Relaxed structures: SnSi5C4Ge2

In SnSi5C4Ge2, one Si atom in 15 (site 4 of 5) was replaced by Al, Ga or Bi. All runs used one cell of 36 atoms, in which the atoms and the lattice relaxed.

SnSi5C4Ge2 (P3m1), relaxed in PBEsol (VASP):
{"group": "P3m1", "cell": {"a": 3.362, "c": 17.363}, "sites": [["C", "1b", "1/3", "2/3", 0.1837], ["C", "1b", "1/3", "2/3", 0.6695], ["C", "1c", "2/3", "1/3", 0.3247], ["C", "1c", "2/3", "1/3", 0.8088], ["Ge", "1a", 0, 0, 0.0067], ["Ge", "1a", 0, 0, 0.4921], ["Si", "1a", 0, 0, 0.3551], ["Si", "1b", "1/3", "2/3", 0.075], ["Si", "1b", "1/3", "2/3", 0.5606], ["Si", "1c", "2/3", "1/3", 0.2151], ["Si", "1c", "2/3", "1/3", 0.7019], ["Sn", "1a", 0, 0, 0.8569]]}

Al substituting for Si (site 4 of 5) in SnSi5C4Ge2 (P3m1), 1 in 15, relaxed in PBEsol (VASP):
{"group": "P31m", "cell": {"a": 5.816, "c": 17.464}, "sites": [["Al", "1a", 0, 0, 0.7875], ["C", "1a", 0, 0, 0.1915], ["C", "1a", 0, 0, 0.6712], ["C", "2b", "1/3", "2/3", 0.1914], ["C", "2b", "1/3", "2/3", 0.6757], ["C", "3c", 0, 0.3332, 0.3299], ["C", "3c", 0, 0.3554, 0.8177], ["Ge", "3c", 0, 0.6641, 0.5078], ["Ge", "3c", 0, 0.672, 0.9941], ["Si", "1a", 0, 0, 0.2976], ["Si", "2b", "1/3", "2/3", 0.2977], ["Si", "2b", "1/3", "2/3", 0.786], ["Si", "3c", 0, 0.3314, 0.438], ["Si", "3c", 0, 0.3397, 0.9239], ["Si", "3c", 0, 0.6693, 0.6452], ["Sn", "3c", 0, 0.667, 0.1435]]}

Ga substituting for Si (site 4 of 5) in SnSi5C4Ge2 (P3m1), 1 in 15, relaxed in PBEsol (VASP):
{"group": "P31m", "cell": {"a": 5.82, "c": 17.474}, "sites": [["C", "1a", 0, 0, 0.1916], ["C", "1a", 0, 0, 0.6699], ["C", "2b", "1/3", "2/3", 0.1914], ["C", "2b", "1/3", "2/3", 0.6758], ["C", "3c", 0, 0.3331, 0.3298], ["C", "3c", 0, 0.3582, 0.8183], ["Ga", "1a", 0, 0, 0.7872], ["Ge", "3c", 0, 0.6638, 0.5075], ["Ge", "3c", 0, 0.6724, 0.9944], ["Si", "1a", 0, 0, 0.2976], ["Si", "2b", "1/3", "2/3", 0.2977], ["Si", "2b", "1/3", "2/3", 0.786], ["Si", "3c", 0, 0.3311, 0.4379], ["Si", "3c", 0, 0.3404, 0.9245], ["Si", "3c", 0, 0.6688, 0.6447], ["Sn", "3c", 0, 0.6672, 0.1436]]}

Bi substituting for Si (site 4 of 5) in SnSi5C4Ge2 (P3m1), 1 in 15, relaxed in PBEsol (VASP) (doubtful):
{"group": "P31m", "cell": {"a": 5.938, "c": 17.337}, "sites": [["Bi", "1a", 0, 0, 0.8031], ["C", "1a", 0, 0, 0.1914], ["C", "1a", 0, 0, 0.6665], ["C", "2b", "1/3", "2/3", 0.19], ["C", "2b", "1/3", "2/3", 0.674], ["C", "3c", 0, 0.3337, 0.3298], ["C", "3c", 0, 0.4229, 0.8204], ["Ge", "3c", 0, 0.6654, 0.5051], ["Ge", "3c", 0, 0.6906, 0.993], ["Si", "1a", 0, 0, 0.298], ["Si", "2b", "1/3", "2/3", 0.2974], ["Si", "2b", "1/3", "2/3", 0.785], ["Si", "3c", 0, 0.3326, 0.4389], ["Si", "3c", 0, 0.3635, 0.9255], ["Si", "3c", 0, 0.6657, 0.6427], ["Sn", "3c", 0, 0.6686, 0.144]]}
